Relaxed structures: Sc5Te8

One point defect at a time was put into Sc5Te8: Sc vacancy (site 1 of 3); Te vacancy (site 2 of 3). The perfect cell has 26 atoms. Its lattice was held, and the atoms relaxed.

Sc5Te8 (C2/m), relaxed in r2SCAN (VASP):
{"group": "C2/m", "cell": {"a": 13.664, "b": 8.262, "c": 9.793, "beta": 133.4}, "sites": [["Sc", "2a", 0, 0, 0], ["Sc", "4h", 0, 0.2627, 0.5], ["Sc", "4i", 0.2358, 0.5, 0.9908], ["Te", "4i", 0.0319, 0, 0.3274], ["Te", "4i", 0.0458, 0.5, 0.3346], ["Te", "8j", 0.208, 0.246, 0.1691]]}

Sc5Te8 (C2/m), relaxed in PBEsol (VASP):
{"group": "C2/m", "cell": {"a": 13.432, "b": 8.069, "c": 9.614, "beta": 133.62}, "sites": [["Sc", "2a", 0, 0, 0], ["Sc", "4h", 0, 0.2625, 0.5], ["Sc", "4i", 0.2389, 0.5, 0.9906], ["Te", "4i", 0.039, 0, 0.3332], ["Te", "4i", 0.0485, 0.5, 0.3329], ["Te", "8j", 0.206, 0.2512, 0.1708]]}

A neutral Sc vacancy (site 1 of 3) in Sc5Te8 (C2/m), 26-atom cell, relaxed in r2SCAN (VASP):
{"group": "P2/m", "cell": {"a": 9.793, "b": 8.262, "c": 9.937, "beta": 92.34}, "sites": [["Sc", "1h", 0.5, 0.5, 0.5], ["Sc", "2j", 0.5, 0.251, 0], ["Sc", "2k", 0, 0.2409, 0.5], ["Sc", "2m", 0.2449, 0, 0.2537], ["Sc", "2n", 0.2382, 0.5, 0.2419], ["Te", "2m", 0.2111, 0, 0.5423], ["Te", "2m", 0.2922, 0, 0.9659], ["Te", "2n", 0.2071, 0.5, 0.5394], ["Te", "2n", 0.2923, 0.5, 0.959], ["Te", "4o", 0.0369, 0.2467, 0.2109], ["Te", "4o", 0.4571, 0.2533, 0.2921]]}

A neutral Sc vacancy (site 1 of 3) in Sc5Te8 (C2/m), 26-atom cell, relaxed in PBEsol (VASP):
{"group": "P2/m", "cell": {"a": 9.614, "b": 8.069, "c": 9.73, "beta": 92.04}, "sites": [["Sc", "1h", 0.5, 0.5, 0.5], ["Sc", "2j", 0.5, 0.2494, 0], ["Sc", "2k", 0, 0.2397, 0.5], ["Sc", "2m", 0.2416, 0, 0.2514], ["Sc", "2n", 0.2387, 0.5, 0.2428], ["Te", "2m", 0.2166, 0, 0.5457], ["Te", "2m", 0.2861, 0, 0.959], ["Te", "2n", 0.2075, 0.5, 0.5449], ["Te", "2n", 0.2888, 0.5, 0.9546], ["Te", "4o", 0.0309, 0.2486, 0.2062], ["Te", "4o", 0.4593, 0.2489, 0.2938]]}

A neutral Te vacancy (site 2 of 3) in Sc5Te8 (C2/m), 26-atom cell, relaxed in r2SCAN (VASP):
25
Lattice="0 8.2616 0 -6.7351 0 7.1095 6.9286 0 7.1224" pbc="T T T"
Te -1.718 0 2.434
Te -1.66 4.131 2.383
Te 1.919 4.131 4.71
Te 5.083 1.95 5.916
Te -1.635 2.1 5.901
Te -1.635 6.162 5.901
Te 5.083 6.311 5.916
Sc -3.478 4.131 6.997
Sc 0.146 4.131 6.958
Sc -6.693 0 7.107
Sc -3.187 0 7.185
Sc 3.645 4.131 7.215
Sc 3.48 0 7.386
Te 1.748 2.085 8.282
Te 1.748 6.176 8.282
Te -5.034 2.021 8.384
Te -5.034 6.241 8.384
Te -1.518 4.131 9.376
Te -1.584 0 9.556
Sc -3.107 2.154 10.521
Sc -3.107 6.107 10.521
Sc 3.511 2.211 10.689
Sc 3.511 6.05 10.689
Te 1.955 0 11.927
Te 1.757 4.131 11.873

A neutral Te vacancy (site 2 of 3) in Sc5Te8 (C2/m), 26-atom cell, relaxed in PBEsol (VASP):
25
Lattice="0 8.0692 0 -6.6301 0 6.9617 6.8023 0 6.957" pbc="T T T"
Te -1.588 4.035 2.325
Te -1.647 0 2.421
Te 1.836 4.035 4.566
Te 5.04 1.944 5.77
Te -1.592 2.012 5.766
Te -1.592 6.057 5.766
Te 5.04 6.125 5.77
Sc -3.387 4.035 6.849
Sc 0.131 4.035 6.799
Sc -6.596 0 6.973
Sc -3.192 0 7.044
Sc 3.534 4.035 7.052
Sc 3.45 0 7.207
Te 1.669 2.001 8.111
Te 1.669 6.068 8.111
Te -5.005 2.017 8.213
Te -5.005 6.053 8.213
Te -1.449 4.035 9.209
Te -1.499 0 9.327
Sc -3.074 2.09 10.295
Sc -3.074 5.979 10.295
Sc 3.433 2.156 10.446
Sc 3.433 5.914 10.446
Te 1.849 0 11.626
Te 1.664 4.035 11.621
